Relaxed structures: CdSnS3

Sheets with different numbers of (0001) layers were taken from layered CdSnS3, stacked as in the bulk. Indices refer to the conventional cell of the ordered crystal (R3m). Each sheet stands free in vacuum, and its atoms and in-plane lattice relaxed.

A sheet of CdSnS3 (R3m), 1 layer, unstable to distortion according to a learned potential, relaxed in PBE+D3(BJ) (VASP):
5
Lattice="3.8214 0 0 -1.9107 3.3094 0 0 0 19.0764" pbc="T T F"
S 1.911 1.103 6.424
Sn 0 2.206 7.835
S 0 0 9.345
Cd 1.911 1.103 11.594
S 0 2.206 12.646

A sheet of CdSnS3 (R3m), 2 layers, relaxed in PBE+D3(BJ) (VASP):
10
Lattice="3.8294 0 0 -1.9147 3.3163 0 0 0 27.514" pbc="T T F"
S 1.915 1.105 6.415
Sn 0 2.211 7.817
S 0 0 9.357
Cd 1.915 1.105 11.442
S 0 2.211 12.538
S 0 0 14.936
Sn 1.915 1.105 16.312
S 0 2.211 17.835
Cd 0 0 20.087
S 1.915 1.105 21.138

A sheet of CdSnS3 (R3m), 3 layers, relaxed in PBE+D3(BJ) (VASP):
15
Lattice="3.8336 0 0 -1.9168 3.32 0 0 0 35.9515" pbc="T T F"
S 1.917 1.107 6.391
Sn 0 2.213 7.791
S 0 0 9.332
Cd 1.917 1.107 11.409
S 0 2.213 12.506
S 0 0 14.895
Sn 1.917 1.107 16.265
S 0 2.213 17.816
Cd 0 0 19.927
S 1.917 1.107 21.014
S 0 2.213 23.426
Sn 0 0 24.799
S 1.917 1.107 26.319
Cd 0 2.213 28.58
S 0 0 29.624
